Relaxed structures: NbRu5Si4

Films of NbRu5Si4 were cut with (110) or (101) faces. Each has the bulk's composition, and bare surfaces. Indices refer to the conventional cell of the ordered crystal (P4/mmm). The in-plane lattice was held at the bulk's, and all atoms relaxed.

The (101) surface of NbRu5Si4 (P4/mmm), 8.6 Å film, relaxed in r2SCAN:
30
Lattice="15.688 0 0 0 2.9062 0 0 0 21.0057" pbc="T T F"
Si 8.621 0 6.528
Ru 1.265 1.453 6.686
Si 11.909 0 7.143
Ru 4.294 1.453 7.452
Ru 7.14 1.453 7.703
Nb 15.227 0 7.844
Ru 10.089 1.453 7.804
Si 2.548 0 8.075
Ru 12.943 1.453 8.68
Si 5.453 0 8.905
Si 8.383 0 9.194
Ru 1.164 1.453 9.49
Si 11.341 0 9.804
Ru 3.933 1.453 10.328
Nb 14.607 0 10.503
Ru 6.763 1.453 10.503
Ru 9.592 1.453 10.678
Si 2.184 0 11.202
Ru 12.361 1.453 11.516
Si 5.142 0 11.811
Si 8.072 0 12.101
Ru 0.582 1.453 12.326
Si 10.977 0 12.931
Nb 13.986 0 13.162
Ru 3.436 1.453 13.202
Ru 6.385 1.453 13.302
Ru 9.231 1.453 13.554
Si 1.617 0 13.863
Ru 12.26 1.453 14.32
Si 4.904 0 14.478

The (101) surface of NbRu5Si4 (P4/mmm), 8.6 Å film, relaxed in PBEsol:
30
Lattice="15.6267 0 0 0 2.9012 0 0 0 21.0057" pbc="T T F"
Si 8.632 0 6.538
Ru 1.317 1.451 6.736
Si 11.907 0 7.125
Ru 4.295 1.451 7.448
Ru 7.141 1.451 7.705
Nb 15.193 0 7.841
Ru 10.091 1.451 7.835
Si 2.582 0 8.156
Ru 12.933 1.451 8.684
Si 5.459 0 8.891
Si 8.367 0 9.208
Ru 1.146 1.451 9.514
Si 11.301 0 9.78
Ru 3.905 1.451 10.302
Nb 14.55 0 10.503
Ru 6.736 1.451 10.503
Ru 9.568 1.451 10.703
Si 2.171 0 11.226
Ru 12.326 1.451 11.492
Si 5.106 0 11.798
Si 8.014 0 12.115
Ru 0.539 1.451 12.322
Si 10.89 0 12.85
Nb 13.906 0 13.165
Ru 3.382 1.451 13.171
Ru 6.331 1.451 13.301
Ru 9.177 1.451 13.558
Si 1.566 0 13.881
Ru 12.155 1.451 14.27
Si 4.84 0 14.468
